Relaxed structures: CdZnTe2

A uniaxial stress strained CdZnTe2 along [11-20]. Positive strain is tensile. Indices refer to the conventional cell of the ordered crystal (R3m). On the cubic axes of the simpler crystal in which Zn and Cd aren't told apart, [11-20] is of the type <110>. The atoms and the rest of the lattice relaxed, so that the only stress is the imposed one.

CdZnTe2 (R3m), -1% uniaxial strain along [11-20], relaxed in PBE (VASP):
{"group": "Cm", "cell": {"a": 7.856, "b": 4.473, "c": 7.899, "beta": 109.66}, "sites": [["Cd", "2a", 0.0006, 0.5, 0.5048], ["Te", "2a", 0.1198, 0, 0.3582], ["Te", "2a", 0.13, 0.5, 0.8882], ["Zn", "2a", 0.4995, 0.5, 0.9988]]}

CdZnTe2 (R3m), +1% uniaxial strain along [11-20], relaxed in PBE (VASP):
{"group": "Cm", "cell": {"a": 7.796, "b": 4.564, "c": 7.838, "beta": 109.06}, "sites": [["Cd", "2a", 0.0022, 0.5, 0.5036], ["Te", "2a", 0.1193, 0, 0.3593], ["Te", "2a", 0.129, 0.5, 0.8889], ["Zn", "2a", 0.4995, 0.5, 0.9982]]}

CdZnTe2 (R3m), +2% uniaxial strain along [11-20], relaxed in PBE (VASP):
{"group": "Cm", "cell": {"a": 7.766, "b": 4.609, "c": 7.807, "beta": 108.74}, "sites": [["Cd", "2a", 0.497, 0, 0.497], ["Te", "2a", 0.3715, 0, 0.1108], ["Te", "2a", 0.3809, 0.5, 0.6402], ["Zn", "2a", 0.0006, 0, 0.002]]}

CdZnTe2 (R3m), +2% uniaxial strain along [11-20], other dimensions held, relaxed in PBE (VASP):
{"group": "Cm", "cell": {"a": 7.826, "b": 4.609, "c": 7.869, "beta": 109.36}, "sites": [["Cd", "2a", 0.4971, 0, 0.4972], ["Te", "2a", 0.3716, 0, 0.111], ["Te", "2a", 0.3807, 0.5, 0.6401], ["Zn", "2a", 0.0006, 0, 0.0017]]}
